Relaxed structures: Ta5NbRh2

One point defect at a time was put into Ta5NbRh2: Ta-on-Rh antisite; Ta vacancy (site 1 of 2). The perfect cell has 32 atoms. Its lattice was held, and the atoms relaxed.

A neutral Ta-on-Rh antisite in Ta5NbRh2 (P-4m2), 32-atom cell, relaxed in r2SCAN:
{"group": "Imm2", "cell": {"a": 10.298, "b": 10.298, "c": 10.242}, "sites": [["Nb", "4c", 0.2491, 0.5, 0.5014], ["Nb", "4c", 0.2493, 0, 0.4985], ["Rh", "2a", 0, 0, 0.1258], ["Rh", "2b", 0, 0.5, 0.1259], ["Rh", "2b", 0, 0.5, 0.6258], ["Rh", "8e", 0.2499, 0.25, 0.8743], ["Ta", "2a", 0, 0, 0.6243], ["Ta", "4c", 0.2491, 0.5, 0.7488], ["Ta", "4c", 0.2495, 0, 0.7518], ["Ta", "4d", 0, 0.1267, 0.8746], ["Ta", "4d", 0, 0.1271, 0.3747], ["Ta", "4d", 0, 0.3761, 0.8759], ["Ta", "4d", 0, 0.3763, 0.3736], ["Ta", "8e", 0.1236, 0.2493, 0.1253], ["Ta", "8e", 0.1263, 0.2499, 0.6254]]}

A neutral Ta-on-Rh antisite in Ta5NbRh2 (P-4m2), 32-atom cell, relaxed in PBEsol:
{"group": "Imm2", "cell": {"a": 10.239, "b": 10.239, "c": 10.185}, "sites": [["Nb", "4c", 0.2491, 0.5, 0.5012], ["Nb", "4c", 0.2499, 0, 0.4989], ["Rh", "2a", 0, 0, 0.1257], ["Rh", "2b", 0, 0.5, 0.1259], ["Rh", "2b", 0, 0.5, 0.6258], ["Rh", "8e", 0.2499, 0.25, 0.8744], ["Ta", "2a", 0, 0, 0.6243], ["Ta", "4c", 0.2489, 0.5, 0.7491], ["Ta", "4c", 0.2499, 0.5, 0.2515], ["Ta", "4d", 0, 0.1263, 0.8752], ["Ta", "4d", 0, 0.1267, 0.374], ["Ta", "4d", 0, 0.3759, 0.8761], ["Ta", "4d", 0, 0.376, 0.3737], ["Ta", "8e", 0.1239, 0.2491, 0.1252], ["Ta", "8e", 0.126, 0.2505, 0.6253]]}

A neutral Ta vacancy (site 1 of 2) in Ta5NbRh2 (P-4m2), 32-atom cell, relaxed in r2SCAN:
{"group": "I-4m2", "cell": {"a": 10.298, "c": 10.242}, "sites": [["Nb", "2c", 0, 0.5, 0.25], ["Nb", "2d", 0, 0.5, 0.75], ["Nb", "4e", 0, 0, 0.23], ["Rh", "8i", 0, 0.2493, 0.626], ["Rh", "8i", 0, 0.2529, 0.1253], ["Ta", "2b", 0, 0, 0.5], ["Ta", "4f", 0, 0.5, 0.5007], ["Ta", "16j", 0.1252, 0.2502, 0.8776], ["Ta", "16j", 0.1255, 0.2464, 0.3755]]}

A neutral Ta vacancy (site 1 of 2) in Ta5NbRh2 (P-4m2), 32-atom cell, relaxed in PBEsol:
{"group": "I-4m2", "cell": {"a": 10.239, "c": 10.185}, "sites": [["Nb", "2c", 0, 0.5, 0.25], ["Nb", "2d", 0, 0.5, 0.75], ["Nb", "4e", 0, 0, 0.2298], ["Rh", "8i", 0, 0.2493, 0.6262], ["Rh", "8i", 0, 0.2531, 0.1251], ["Ta", "2b", 0, 0, 0.5], ["Ta", "4f", 0, 0.5, 0.5007], ["Ta", "16j", 0.1253, 0.2499, 0.8774], ["Ta", "16j", 0.1254, 0.2464, 0.3754]]}
